Trigonal Lu3ScGa2Al2O12 from first principles

Lu3ScGa2Al2O12 was modelled from In2GaAlO6 (R3; itself made from Ga2O3 by substitution) by replacing In by Lu, then replacing 25% of the Lu by Sc in an ordered pattern. Its cell repeats the parent's along one axis only, so it is a superlattice, whose gap and energy can be far from those of a well-mixed alloy.

How was it computed?
Structure relaxed by PBE in our DFT code. Also run on that structure: the hybrid PBE0 (our DFT code). Relaxed separately: the machine-learned potential SevenNet-0.

Computing times, on virtual CPUs of a shared Intel Xeon (Granite Rapids) server
Method | k-points | One run
PBE (our DFT code) | 4×4×4 | 2.2 min on 1 CPU
r2SCAN (our DFT code) | 4×4×4 | 53 s on 1 CPU
PBE0 (our DFT code) | 2×2×2 | 92 s on 1 CPU
SevenNet-0 | n/a | under 1 s on 1 CPU
One run is the wall time to compute the 20-atom cell from scratch, at fixed geometry with those k-points, plus any analysis of its bands, orbitals and charges, which differs between methods.

What does the calculation predict?
Band gap (eV): PBE gives 4.11, PBE0 gives 6.63
Formation energy (eV/atom): PBE gives −2.896, SevenNet-0 gives −3.024
Volume per atom (Å³): PBE gives 10.95, SevenNet-0 gives 10.91
Bulk modulus (GPa): PBE gives 150, SevenNet-0 gives 154
Harmonic-mean electron mass (m_e): PBE gives 0.421
Harmonic-mean hole mass (m_e): PBE gives 3.14

In PBE the gap is indirect; the valence edge is mainly O p. In VASP, PBE gives a harmonic-mean hole mass of 3.44 m_e.

What is known of its stability?
At 0 K, PBE finds no imaginary vibration at the zone centre.

Where are the atoms?
The crystal is trigonal, R3 (No. 146, hexagonal axes), with a = 5.284 Å, c = 27.181 Å. Its sites are O 9b (0.0686, 0.3414, 0.2901), 9b (0.3261, 0.0640, 0.1238), 9b (0.6317, 0.0208, 0.2044), 9b (0.2769, 0.3548, 0.0384); Al 3a (0, 0, 0.3238), 3a (0, 0, 0.8251); Ga 3a (0, 0, 0.0725), 3a (0, 0, 0.5725); Sc 3a (0, 0, 0.1800); Lu 3a (0, 0, 0.6847), 3a (0, 0, 0.4361), 3a (0, 0, 0.9353).